Relaxed structures: ZrMoSi4C6

In ZrMoSi4C6, every Zr atom was replaced by Ti, Nb or Hf. Each began in the structure of ZrMoSi4C6, and the atoms and the lattice relaxed within its symmetry.

ZrMoSi4C6 (Pmm2), relaxed in MS1 (VASP):
{"group": "Pmm2", "cell": {"a": 3.161, "b": 3.187, "c": 13.974}, "sites": [["C", "1a", 0, 0, 0.3492], ["C", "1a", 0, 0, 0.6778], ["C", "1a", 0, 0, 0.984], ["C", "1d", 0.5, 0.5, 0.1367], ["C", "1d", 0.5, 0.5, 0.5252], ["C", "1d", 0.5, 0.5, 0.831], ["Mo", "1b", 0, 0.5, 0.4306], ["Si", "1b", 0, 0.5, 0.0622], ["Si", "1b", 0, 0.5, 0.7547], ["Si", "1c", 0.5, 0, 0.5999], ["Si", "1c", 0.5, 0, 0.9078], ["Zr", "1c", 0.5, 0, 0.241]]}

ZrMoSi4C6 (Pmm2), relaxed in HSE12s (our DFT code):
{"group": "Pmm2", "cell": {"a": 3.149, "b": 3.173, "c": 13.828}, "sites": [["C", "1a", 0, 0, 0.351], ["C", "1a", 0, 0, 0.6772], ["C", "1a", 0, 0, 0.984], ["C", "1d", 0.5, 0.5, 0.1374], ["C", "1d", 0.5, 0.5, 0.5235], ["C", "1d", 0.5, 0.5, 0.8307], ["Mo", "1b", 0, 0.5, 0.4306], ["Si", "1b", 0, 0.5, 0.0623], ["Si", "1b", 0, 0.5, 0.7545], ["Si", "1c", 0.5, 0, 0.5993], ["Si", "1c", 0.5, 0, 0.9078], ["Zr", "1c", 0.5, 0, 0.2415]]}

TiMoSi4C6 (Pmm2), relaxed in PBEsol (our DFT code):
{"group": "Pmm2", "cell": {"a": 3.124, "b": 3.13, "c": 13.66}, "sites": [["C", "1a", 0, 0, 0.3372], ["C", "1a", 0, 0, 0.6754], ["C", "1a", 0, 0, 0.9905], ["C", "1d", 0.5, 0.5, 0.1479], ["C", "1d", 0.5, 0.5, 0.5179], ["C", "1d", 0.5, 0.5, 0.8331], ["Mo", "1b", 0, 0.5, 0.4224], ["Si", "1b", 0, 0.5, 0.0711], ["Si", "1b", 0, 0.5, 0.7549], ["Si", "1c", 0.5, 0, 0.5958], ["Si", "1c", 0.5, 0, 0.9124], ["Ti", "1c", 0.5, 0, 0.2415]]}

TiMoSi4C6 (Pmm2), relaxed in MS1 (VASP):
{"group": "Pmm2", "cell": {"a": 3.137, "b": 3.143, "c": 13.73}, "sites": [["C", "1a", 0, 0, 0.3376], ["C", "1a", 0, 0, 0.6758], ["C", "1a", 0, 0, 0.9899], ["C", "1d", 0.5, 0.5, 0.1465], ["C", "1d", 0.5, 0.5, 0.5195], ["C", "1d", 0.5, 0.5, 0.8329], ["Mo", "1b", 0, 0.5, 0.4227], ["Si", "1b", 0, 0.5, 0.0702], ["Si", "1b", 0, 0.5, 0.7549], ["Si", "1c", 0.5, 0, 0.5963], ["Si", "1c", 0.5, 0, 0.912], ["Ti", "1c", 0.5, 0, 0.2416]]}

TiMoSi4C6 (Pmm2), relaxed in HSE06 (our DFT code):
{"group": "Pmm2", "cell": {"a": 3.127, "b": 3.127, "c": 13.627}, "sites": [["C", "1a", 0, 0, 0.3376], ["C", "1a", 0, 0, 0.6753], ["C", "1a", 0, 0, 0.9905], ["C", "1d", 0.5, 0.5, 0.1479], ["C", "1d", 0.5, 0.5, 0.5176], ["C", "1d", 0.5, 0.5, 0.8329], ["Mo", "1b", 0, 0.5, 0.4227], ["Si", "1b", 0, 0.5, 0.0708], ["Si", "1b", 0, 0.5, 0.7549], ["Si", "1c", 0.5, 0, 0.5957], ["Si", "1c", 0.5, 0, 0.9123], ["Ti", "1c", 0.5, 0, 0.2418]]}

TiMoSi4C6 (Pmm2), relaxed in HSE12s (our DFT code):
{"group": "Pmm2", "cell": {"a": 3.122, "b": 3.122, "c": 13.586}, "sites": [["C", "1a", 0, 0, 0.0095], ["C", "1a", 0, 0, 0.3247], ["C", "1a", 0, 0, 0.6621], ["C", "1d", 0.5, 0.5, 0.1671], ["C", "1d", 0.5, 0.5, 0.4824], ["C", "1d", 0.5, 0.5, 0.8521], ["Mo", "1c", 0.5, 0, 0.5775], ["Si", "1b", 0, 0.5, 0.0877], ["Si", "1b", 0, 0.5, 0.4044], ["Si", "1c", 0.5, 0, 0.2452], ["Si", "1c", 0.5, 0, 0.9292], ["Ti", "1b", 0, 0.5, 0.7581]]}

NbMoSi4C6 (Pmm2), relaxed in PBEsol (our DFT code):
{"group": "Pmm2", "cell": {"a": 3.132, "b": 3.151, "c": 13.753}, "sites": [["C", "1a", 0, 0, 0.3391], ["C", "1a", 0, 0, 0.6765], ["C", "1a", 0, 0, 0.9885], ["C", "1d", 0.5, 0.5, 0.1441], ["C", "1d", 0.5, 0.5, 0.521], ["C", "1d", 0.5, 0.5, 0.8325], ["Mo", "1b", 0, 0.5, 0.4251], ["Nb", "1c", 0.5, 0, 0.2433], ["Si", "1b", 0, 0.5, 0.0677], ["Si", "1b", 0, 0.5, 0.7545], ["Si", "1c", 0.5, 0, 0.5973], ["Si", "1c", 0.5, 0, 0.9103]]}

NbMoSi4C6 (Pmm2), relaxed in MS1 (VASP):
{"group": "Pmm2", "cell": {"a": 3.143, "b": 3.16, "c": 13.81}, "sites": [["C", "1a", 0, 0, 0.3378], ["C", "1a", 0, 0, 0.6769], ["C", "1a", 0, 0, 0.9884], ["C", "1d", 0.5, 0.5, 0.1434], ["C", "1d", 0.5, 0.5, 0.5223], ["C", "1d", 0.5, 0.5, 0.8327], ["Mo", "1b", 0, 0.5, 0.4248], ["Nb", "1c", 0.5, 0, 0.2432], ["Si", "1b", 0, 0.5, 0.0676], ["Si", "1b", 0, 0.5, 0.7547], ["Si", "1c", 0.5, 0, 0.5978], ["Si", "1c", 0.5, 0, 0.9103]]}

NbMoSi4C6 (Pmm2), relaxed in HSE06 (our DFT code):
{"group": "Pmm2", "cell": {"a": 3.135, "b": 3.153, "c": 13.703}, "sites": [["C", "1a", 0, 0, 0.3392], ["C", "1a", 0, 0, 0.6764], ["C", "1a", 0, 0, 0.9886], ["C", "1d", 0.5, 0.5, 0.1445], ["C", "1d", 0.5, 0.5, 0.5203], ["C", "1d", 0.5, 0.5, 0.8325], ["Mo", "1b", 0, 0.5, 0.4249], ["Nb", "1c", 0.5, 0, 0.2438], ["Si", "1b", 0, 0.5, 0.068], ["Si", "1b", 0, 0.5, 0.7545], ["Si", "1c", 0.5, 0, 0.5969], ["Si", "1c", 0.5, 0, 0.9104]]}

NbMoSi4C6 (Pmm2), relaxed in HSE12s (our DFT code):
{"group": "Pmm2", "cell": {"a": 3.128, "b": 3.147, "c": 13.67}, "sites": [["C", "1a", 0, 0, 0.3394], ["C", "1a", 0, 0, 0.6764], ["C", "1a", 0, 0, 0.9886], ["C", "1d", 0.5, 0.5, 0.1444], ["C", "1d", 0.5, 0.5, 0.5204], ["C", "1d", 0.5, 0.5, 0.8325], ["Mo", "1b", 0, 0.5, 0.4249], ["Nb", "1c", 0.5, 0, 0.2438], ["Si", "1b", 0, 0.5, 0.0678], ["Si", "1b", 0, 0.5, 0.7544], ["Si", "1c", 0.5, 0, 0.5971], ["Si", "1c", 0.5, 0, 0.9103]]}

HfMoSi4C6 (Pmm2), relaxed in PBEsol (our DFT code):
{"group": "Pmm2", "cell": {"a": 3.148, "b": 3.171, "c": 13.859}, "sites": [["C", "1a", 0, 0, 0.3471], ["C", "1a", 0, 0, 0.6771], ["C", "1a", 0, 0, 0.9853], ["C", "1d", 0.5, 0.5, 0.1393], ["C", "1d", 0.5, 0.5, 0.523], ["C", "1d", 0.5, 0.5, 0.8313], ["Hf", "1c", 0.5, 0, 0.2414], ["Mo", "1b", 0, 0.5, 0.4294], ["Si", "1b", 0, 0.5, 0.0639], ["Si", "1b", 0, 0.5, 0.7546], ["Si", "1c", 0.5, 0, 0.5989], ["Si", "1c", 0.5, 0, 0.9086]]}

HfMoSi4C6 (Pmm2), relaxed in MS1 (VASP):
{"group": "Pmm2", "cell": {"a": 3.158, "b": 3.18, "c": 13.906}, "sites": [["C", "1a", 0, 0, 0.346], ["C", "1a", 0, 0, 0.6773], ["C", "1a", 0, 0, 0.9854], ["C", "1d", 0.5, 0.5, 0.1391], ["C", "1d", 0.5, 0.5, 0.5239], ["C", "1d", 0.5, 0.5, 0.8314], ["Hf", "1c", 0.5, 0, 0.2413], ["Mo", "1b", 0, 0.5, 0.4289], ["Si", "1b", 0, 0.5, 0.064], ["Si", "1b", 0, 0.5, 0.7548], ["Si", "1c", 0.5, 0, 0.599], ["Si", "1c", 0.5, 0, 0.9088]]}

HfMoSi4C6 (Pmm2), relaxed in HSE06 (our DFT code):
{"group": "Pmm2", "cell": {"a": 3.155, "b": 3.172, "c": 13.831}, "sites": [["C", "1a", 0, 0, 0.3481], ["C", "1a", 0, 0, 0.6771], ["C", "1a", 0, 0, 0.985], ["C", "1d", 0.5, 0.5, 0.1388], ["C", "1d", 0.5, 0.5, 0.5228], ["C", "1d", 0.5, 0.5, 0.8311], ["Hf", "1c", 0.5, 0, 0.2415], ["Mo", "1b", 0, 0.5, 0.43], ["Si", "1b", 0, 0.5, 0.0635], ["Si", "1b", 0, 0.5, 0.7547], ["Si", "1c", 0.5, 0, 0.5989], ["Si", "1c", 0.5, 0, 0.9085]]}

HfMoSi4C6 (Pmm2), relaxed in HSE12s (our DFT code):
{"group": "Pmm2", "cell": {"a": 3.149, "b": 3.169, "c": 13.788}, "sites": [["C", "1a", 0, 0, 0.3487], ["C", "1a", 0, 0, 0.677], ["C", "1a", 0, 0, 0.9849], ["C", "1d", 0.5, 0.5, 0.1388], ["C", "1d", 0.5, 0.5, 0.5228], ["C", "1d", 0.5, 0.5, 0.831], ["Hf", "1c", 0.5, 0, 0.2417], ["Mo", "1b", 0, 0.5, 0.4297], ["Si", "1b", 0, 0.5, 0.0634], ["Si", "1b", 0, 0.5, 0.7546], ["Si", "1c", 0.5, 0, 0.5989], ["Si", "1c", 0.5, 0, 0.9084]]}
